Relaxed structures: Hf3Zr3AuSb2

In Hf3Zr3AuSb2, one Sb atom in 6 was replaced by As, Pb or Bi. All runs used one cell of 27 atoms, in which the atoms and the lattice relaxed.

Hf3Zr3AuSb2 (P31m), relaxed in r2SCAN:
{"group": "P31m", "cell": {"a": 7.745, "c": 3.787}, "sites": [["Au", "1a", 0, 0, 0.5001], ["Hf", "3c", 0, 0.2516, 0.9999], ["Sb", "2b", "1/3", "2/3", 0.0001], ["Zr", "3c", 0, 0.5931, 0.5]]}

Hf3Zr3AuSb2 (P31m), relaxed in PBEsol:
{"group": "P31m", "cell": {"a": 7.694, "c": 3.734}, "sites": [["Au", "1a", 0, 0, 0.4999], ["Hf", "3c", 0, 0.7467, 0.0001], ["Sb", "2b", "1/3", "2/3", 0.9999], ["Zr", "3c", 0, 0.4064, 0.5]]}

Hf3Zr3AuSb2 (P31m), relaxed in HSE06:
{"group": "P31m", "cell": {"a": 7.739, "c": 3.775}, "sites": [["Au", "1a", 0, 0, 0.4998], ["Hf", "3c", 0, 0.748, 0.0001], ["Sb", "2b", "1/3", "2/3", 0.9999], ["Zr", "3c", 0, 0.4069, 0.5001]]}

As substituting for Sb in Hf3Zr3AuSb2 (P31m), 1 in 6, relaxed in r2SCAN:
{"group": "R3", "cell": {"a": 13.342, "c": 11.334}, "sites": [["As", "3a", 0, 0, 0.9998], ["Au", "9b", 0.0011, 0.6673, 0.8333], ["Hf", "9b", 0.0812, 0.8373, 0.9996], ["Hf", "9b", 0.0834, 0.8341, 0.334], ["Hf", "9b", 0.0836, 0.5822, 0.3332], ["Sb", "3a", 0, 0, 0.3341], ["Sb", "3a", 0, 0, 0.666], ["Sb", "9b", 0.0011, 0.3339, 0.9999], ["Zr", "9b", 0.1928, 0.0602, 0.163], ["Zr", "9b", 0.193, 0.0605, 0.8367], ["Zr", "9b", 0.1973, 0.4683, 0.1669]]}

As substituting for Sb in Hf3Zr3AuSb2 (P31m), 1 in 6, relaxed in PBEsol:
{"group": "R3", "cell": {"a": 13.255, "c": 11.174}, "sites": [["As", "3a", 0, 0, 0.9999], ["Au", "9b", 0.0011, 0.6675, 0.8334], ["Hf", "9b", 0.0817, 0.8385, 0.9998], ["Hf", "9b", 0.084, 0.8352, 0.334], ["Hf", "9b", 0.0841, 0.5816, 0.3331], ["Sb", "3a", 0, 0, 0.3342], ["Sb", "3a", 0, 0, 0.6658], ["Sb", "9b", 0.0011, 0.3339, 0.9999], ["Zr", "9b", 0.1929, 0.0606, 0.163], ["Zr", "9b", 0.193, 0.0606, 0.8367], ["Zr", "9b", 0.1976, 0.4681, 0.1669]]}

As substituting for Sb in Hf3Zr3AuSb2 (P31m), 1 in 6, relaxed in HSE06:
{"group": "R3", "cell": {"a": 13.334, "c": 11.295}, "sites": [["As", "3a", 0, 0, 0.9998], ["Au", "9b", 0.001, 0.6673, 0.8333], ["Hf", "9b", 0.0815, 0.8375, 0.9997], ["Hf", "9b", 0.0836, 0.8344, 0.3339], ["Hf", "9b", 0.0838, 0.5821, 0.3332], ["Sb", "3a", 0, 0, 0.3341], ["Sb", "3a", 0, 0, 0.666], ["Sb", "9b", 0.001, 0.3339, 0.9999], ["Zr", "9b", 0.1931, 0.0606, 0.163], ["Zr", "9b", 0.1932, 0.0606, 0.8368], ["Zr", "9b", 0.1973, 0.4683, 0.1669]]}

Pb substituting for Sb in Hf3Zr3AuSb2 (P31m), 1 in 6, relaxed in r2SCAN:
{"group": "R3", "cell": {"a": 13.464, "c": 11.332}, "sites": [["Au", "9b", 0.0002, 0.6672, 0.4999], ["Hf", "9b", 0.0829, 0.5823, 0.6669], ["Hf", "9b", 0.0836, 0.8348, 0.6671], ["Hf", "9b", 0.0842, 0.5824, 0.9994], ["Pb", "3a", 0, 0, 0.0001], ["Sb", "3a", 0, 0, 0.3321], ["Sb", "3a", 0, 0, 0.6678], ["Sb", "9b", 0.0006, 0.3335, 0.6666], ["Zr", "9b", 0.1966, 0.4666, 0.8353], ["Zr", "9b", 0.1968, 0.4667, 0.4983], ["Zr", "9b", 0.1974, 0.0623, 0.4998]]}

Pb substituting for Sb in Hf3Zr3AuSb2 (P31m), 1 in 6, relaxed in PBEsol:
{"group": "R3", "cell": {"a": 13.374, "c": 11.174}, "sites": [["Au", "9b", 0.0002, 0.6674, 0.8333], ["Hf", "9b", 0.0834, 0.5817, 0.0002], ["Hf", "9b", 0.0842, 0.8359, 0.0006], ["Hf", "9b", 0.0848, 0.5819, 0.3327], ["Pb", "3a", 0, 0, 0.3334], ["Sb", "3a", 0, 0, 0.0012], ["Sb", "3a", 0, 0, 0.6653], ["Sb", "9b", 0.0006, 0.3335, 0], ["Zr", "9b", 0.1966, 0.4661, 0.1686], ["Zr", "9b", 0.1967, 0.4662, 0.8316], ["Zr", "9b", 0.1976, 0.0625, 0.8332]]}

Pb substituting for Sb in Hf3Zr3AuSb2 (P31m), 1 in 6, relaxed in HSE06:
{"group": "R3", "cell": {"a": 13.455, "c": 11.293}, "sites": [["Au", "9b", 0.0002, 0.6673, 0.8332], ["Hf", "9b", 0.083, 0.5821, 0.0003], ["Hf", "9b", 0.0838, 0.8352, 0.0005], ["Hf", "9b", 0.0844, 0.5823, 0.3325], ["Pb", "3a", 0, 0, 0.3334], ["Sb", "3a", 0, 0, 0.0012], ["Sb", "3a", 0, 0, 0.6654], ["Sb", "9b", 0.0006, 0.3334, 0], ["Zr", "9b", 0.1965, 0.4663, 0.1687], ["Zr", "9b", 0.1967, 0.4664, 0.8315], ["Zr", "9b", 0.1975, 0.0624, 0.8331]]}

Bi substituting for Sb in Hf3Zr3AuSb2 (P31m), 1 in 6, relaxed in r2SCAN:
{"group": "R3", "cell": {"a": 13.442, "c": 11.38}, "sites": [["Au", "9b", 0.0001, 0.6672, 0.5], ["Bi", "3a", 0, 0, 0], ["Hf", "9b", 0.0813, 0.5819, 0.6668], ["Hf", "9b", 0.0836, 0.8342, 0.667], ["Hf", "9b", 0.0839, 0.5826, 0.9997], ["Sb", "3a", 0, 0, 0.3332], ["Sb", "3a", 0, 0, 0.6667], ["Sb", "9b", 0.0006, 0.3335, 0.6666], ["Zr", "9b", 0.1962, 0.4668, 0.8354], ["Zr", "9b", 0.1963, 0.4668, 0.4979], ["Zr", "9b", 0.1976, 0.469, 0.1667]]}

Bi substituting for Sb in Hf3Zr3AuSb2 (P31m), 1 in 6, relaxed in PBEsol:
{"group": "R3", "cell": {"a": 13.356, "c": 11.217}, "sites": [["Au", "9b", 0.0001, 0.6673, 0.5], ["Bi", "3a", 0, 0, 0], ["Hf", "9b", 0.0819, 0.5812, 0.6668], ["Hf", "9b", 0.0841, 0.8354, 0.6671], ["Hf", "9b", 0.0845, 0.5821, 0.9996], ["Sb", "3a", 0, 0, 0.3331], ["Sb", "3a", 0, 0, 0.6667], ["Sb", "9b", 0.0005, 0.3334, 0.6666], ["Zr", "9b", 0.1964, 0.4665, 0.8354], ["Zr", "9b", 0.1964, 0.4665, 0.498], ["Zr", "9b", 0.1978, 0.4688, 0.1666]]}

Bi substituting for Sb in Hf3Zr3AuSb2 (P31m), 1 in 6, relaxed in HSE06:
{"group": "R3", "cell": {"a": 13.43, "c": 11.347}, "sites": [["Au", "9b", 0.0001, 0.6672, 0.8333], ["Bi", "3a", 0, 0, 0.3333], ["Hf", "9b", 0.0815, 0.5818, 0.0001], ["Hf", "9b", 0.0837, 0.8345, 0.0003], ["Hf", "9b", 0.084, 0.5825, 0.333], ["Sb", "3a", 0, 0, 0], ["Sb", "3a", 0, 0, 0.6666], ["Sb", "9b", 0.0005, 0.3334, 0], ["Zr", "9b", 0.1962, 0.4669, 0.1688], ["Zr", "9b", 0.1963, 0.4668, 0.8312], ["Zr", "9b", 0.1976, 0.469, 0.5]]}
